Relaxed structures: Sc4IrNi2

Films of Sc4IrNi2 with (0001) faces were cut to different thicknesses. Each has the bulk's composition, and bare surfaces. Indices refer to the conventional cell of the ordered crystal (R-3m). The in-plane lattice was held at the bulk's, and all atoms relaxed.

Sc4IrNi2 (R-3m), relaxed in PBEsol:
{"group": "R-3m", "cell": {"a": 4.425, "c": 21.541}, "sites": [["Ir", "3a", 0, 0, 0], ["Ni", "6c", 0, 0, 0.2541], ["Sc", "6c", 0, 0, 0.1265], ["Sc", "6c", 0, 0, 0.3786]]}

The (0001) surface of Sc4IrNi2 (R-3m), 7.2 Å film, relaxed in r2SCAN:
7
Lattice="4.4558 0 0 -2.2279 3.8589 0 0 0 18.4478" pbc="T T F"
Sc 0 2.573 6.517
Ni 0 0 7.537
Sc 2.228 1.286 8.271
Ir 0 2.573 9.224
Sc 0 0 10.177
Ni 2.228 1.286 10.911
Sc 0 2.573 11.931

The (0001) surface of Sc4IrNi2 (R-3m), 7.2 Å film, relaxed in PBEsol:
7
Lattice="4.4253 0 0 -2.2126 3.8324 0 0 0 18.4478" pbc="T T F"
Sc 0 2.555 6.539
Ni 0 0 7.558
Sc 2.213 1.277 8.278
Ir 0 2.555 9.224
Sc 0 0 10.17
Ni 2.213 1.277 10.89
Sc 0 2.555 11.909

The (0001) surface of Sc4IrNi2 (R-3m), 14.4 Å film, relaxed in r2SCAN:
14
Lattice="4.4558 0 0 -2.2279 3.8589 0 0 0 25.6283" pbc="T T F"
Sc 0 2.573 6.491
Ni 0 0 7.51
Sc 2.228 1.286 8.237
Ir 0 2.573 9.154
Sc 0 0 10.16
Ni 2.228 1.286 10.934
Sc 0 2.573 11.935
Sc 2.228 1.286 13.694
Ni 0 2.573 14.695
Sc 0 0 15.469
Ir 2.228 1.286 16.474
Sc 0 2.573 17.391
Ni 0 0 18.118
Sc 2.228 1.286 19.137

The (0001) surface of Sc4IrNi2 (R-3m), 14.4 Å film, relaxed in PBEsol:
14
Lattice="4.4253 0 0 -2.2126 3.8324 0 0 0 25.6283" pbc="T T F"
Sc 0 2.555 6.548
Ni 0 0 7.567
Sc 2.213 1.277 8.28
Ir 0 2.555 9.188
Sc 0 0 10.195
Ni 2.213 1.277 10.944
Sc 0 2.555 11.947
Sc 2.213 1.277 13.681
Ni 0 2.555 14.684
Sc 0 0 15.433
Ir 2.213 1.277 16.44
Sc 0 2.555 17.348
Ni 0 0 18.061
Sc 2.213 1.277 19.08

The (0001) surface of Sc4IrNi2 (R-3m), 21.5 Å film, relaxed in r2SCAN:
21
Lattice="4.4558 0 0 -2.2279 3.8589 0 0 0 32.8088" pbc="T T F"
Sc 0 2.573 6.453
Ni 0 0 7.473
Sc 2.228 1.286 8.201
Ir 0 2.573 9.117
Sc 0 0 10.126
Ni 2.228 1.286 10.896
Sc 0 2.573 11.9
Sc 2.228 1.286 13.659
Ni 0 2.573 14.671
Sc 0 0 15.429
Ir 2.228 1.286 16.404
Sc 0 2.573 17.38
Ni 0 0 18.138
Sc 2.228 1.286 19.15
Sc 0 0 20.909
Ni 2.228 1.286 21.912
Sc 0 2.573 22.683
Ir 0 0 23.691
Sc 2.228 1.286 24.608
Ni 0 2.573 25.335
Sc 0 0 26.356

The (0001) surface of Sc4IrNi2 (R-3m), 21.5 Å film, relaxed in PBEsol:
21
Lattice="4.4253 0 0 -2.2126 3.8324 0 0 0 32.8088" pbc="T T F"
Sc 0 2.555 6.546
Ni 0 0 7.566
Sc 2.213 1.277 8.279
Ir 0 2.555 9.187
Sc 0 0 10.198
Ni 2.213 1.277 10.943
Sc 0 2.555 11.949
Sc 2.213 1.277 13.682
Ni 0 2.555 14.695
Sc 0 0 15.431
Ir 2.213 1.277 16.404
Sc 0 2.555 17.378
Ni 0 0 18.114
Sc 2.213 1.277 19.126
Sc 0 0 20.86
Ni 2.213 1.277 21.866
Sc 0 2.555 22.611
Ir 0 0 23.621
Sc 2.213 1.277 24.529
Ni 0 2.555 25.242
Sc 0 0 26.263
